Cs2AgAuBr5Cl (Fmm2)

This crystal was built from Cs2AgAuCl6 (I4/mmm) by replacing 83.3% of the Cl by Br in an ordered pattern.

How was it computed?
The geometry is from r2SCAN (VASP, 450 eV cutoff) under symmetry constraints. Single-point runs followed with the hybrid HSE06@PBE (GPAW). Values from PBEsol (VASP) follow a separate relaxation.

Computing times, on virtual CPUs of a shared Intel Xeon server
Method | k-points | One run
r2SCAN (VASP) | 5×5×5 | not given
r2SCAN (GPAW) | 5×5×5 | 19 min on 8 CPUs
PBEsol (VASP) | 5×5×5 | not given
HSE06@PBE (GPAW) | 3×3×3 | 4.5 min on 4 CPUs
One run is the wall time to compute the 10-atom cell from scratch, at fixed geometry with those k-points, plus any analysis of its bands, orbitals and charges, which differs between methods.

The formation energy's elemental references include the Br2 molecule.

What does the calculation predict?
Property | r2SCAN | HSE06@PBE | PBEsol
Band gap (eV) | 0.63 | 1.31 | 0.42
Formation energy (eV/atom) | −1.216 | n/a | −1.072
Volume per atom (Å³) | 33.64 | n/a | 31.95
Harmonic-mean electron mass (m_e) | 0.339 | n/a | 0.240

In r2SCAN the gap is indirect; the valence edge is mainly Br p and Ag d; the conduction edge is mainly Br p and Au d. Local-orbital optB88-vdW in the program SIESTA disagrees on the band gap, giving 0.00 eV. The machine-learned potential MACE-MPA-0 disagrees on the volume per atom, giving 36.24 Å³.

What is known of its stability?
At 0 K, the machine-learned potential MACE-MPA-0 finds a vibration that is very soft or unstable.

Where are the atoms?
The crystal is orthorhombic (Fmm2). Its primitive cell in POSCAR format:
Cs2AgAuBr5Cl
1.0
5.8212 -3.8269 3.8269
5.8212 3.8269 -3.8269
-5.8212 3.7753 3.7753
Br Cl Ag Cs Au
5 1 1 2 1
Direct
0.2817 0.2817 0.9958
0.7734 0.2344 0.0078
0.2344 0.7734 0.0078
0.7733 0.7733 0.5466
0.714 0.714 0.9958
0.2254 0.2254 0.4507
0.4938 0.4938 0.9877
0.7497 0.2497 0.4993
0.2497 0.7497 0.4993
0.0047 0.0047 0.0094